Magnetic moments of Na2NdCrSb2 (C2/m)

The starting structure is that of Na3AlAs2 (Ibam), with the Na on one of its sites replaced by Nd, Al replaced by Cr, and As replaced by Sb.

VASP relaxed the atoms and the lattice in PBE, with PBE PAW potentials (Na_pv, Cr_pv, Sb, Nd_3), a 520 eV cutoff, Gaussian smearing of 0.1 eV and 4×4×4 k-points along the computed cell's own vectors. The spins are collinear and spin–orbit coupling is left out, so no moment has an orbital part. An atom's moment is the part within a sphere round it, so the atoms' moments needn't add up to the cell's. In a test, such moments on V to Ni lay typically 0.2 to 0.4 μB from measured ordered moments. In a test, a search of spin orders like the one below ended with antiparallel spins for three in four known antiferromagnets, and with parallel ones for seven in eight ferromagnets.

Computing times, on virtual CPUs of a shared Intel Xeon server
Method | k-points | Work | Runs | Total CPU time
PBE (VASP) | 4×4×4 | 1 cell of 24 atoms, relaxed | 12 | 18 h
A total includes any relaxation, mostly from another method's geometry, and further runs for band edges, spin states, other properties or references, whose cells and meshes can differ.

The relaxed crystal lies within 0.1 Å of the higher symmetry Ibam. In a test of crystals so near a higher symmetry, about one in twenty had stopped over 1 meV per atom short of its minimum. The 4f electrons of Nd are frozen in the core, as in Nd³⁺, so no computed moment includes theirs. By Hund's rules the free ion has 3.27 μB, from spin and orbit together, and a crystal's field can lower that. The PBE formation energy is against the pure elements, each relaxed by the same method, and has no fitted corrections. In a test on known compounds, such values lay typically 0.05 eV per atom from measured enthalpies, and over 0.18 in one case of ten. It doesn't show whether the crystal is stable against other compounds.

Property | Method and value
Net spin moment of the 24-atom cell, without the 4f electrons of Nd | PBE gives 0.00 μB
Formation energy | PBE gives −0.303 eV/atom
Volume | PBE gives 30.29 Å³ per atom

In PBE the state given has antiparallel spins that cancel, and no gap or one of under 0.1 eV. Its spins started with sizes of 3 μB on Cr. The cell was doubled to hold this order. The crystal was first relaxed from a start with parallel spins, and two other patterns of signs were then tried at that geometry. The lower lay 145 meV per atom of Cr below the first state, so it was relaxed in its turn and is the one given. The first had parallel spins, with a net moment of 16.67 μB for this cell. An order that wasn't tried may lie lower. The relaxation kept the symmetry of the atoms and their starting spins. Any distortions of under 0.02 Å were then averaged out. The crystal started in the space group Ibam and ended in C2/m. That change may belong to this one state at 0 K, and need not be seen in a sample.

The crystal is monoclinic (C2/m). Its 24-atom cell in fractional coordinates:
a, b, c = 6.754, 9.068, 13.466 Å; α, β, γ = 105.48°, 104.52°, 68.14°
Na 0.3171 0.6741 0.3084
Na 0.6829 0.8259 0.1916
Na 0.182 0.6269 0.9909
Na 0.818 0.8731 0.5091
Na 0.3171 0.1741 0.8084
Na 0.6829 0.3259 0.6916
Na 0.182 0.1269 0.4909
Na 0.818 0.3731 0.0091
Cr 0.7471 0 0
Cr 0.2529 0 0
Cr 0.7471 0.5 0.5
Cr 0.2529 0.5 0.5
Sb 0.888 0.5587 0.3346
Sb 0.112 0.9413 0.1654
Sb 0.6134 0.22 0.4468
Sb 0.3866 0.28 0.0532
Sb 0.888 0.0587 0.8346
Sb 0.112 0.4413 0.6654
Sb 0.6134 0.72 0.9468
Sb 0.3866 0.78 0.5532
Nd 0.2505 0.25 0.25
Nd 0.7495 0.25 0.25
Nd 0.2505 0.75 0.75
Nd 0.7495 0.75 0.75

Spin moments in μB, without the 4f electrons of Nd, in the same order of atoms:
PBE: 0.00 0.00 0.00 0.00 0.00 0.00 0.00 0.00 3.64 −3.64 −3.64 3.64 0.00 0.00 0.00 0.00 0.00 0.00 0.00 0.00 0.00 0.00 0.00 0.00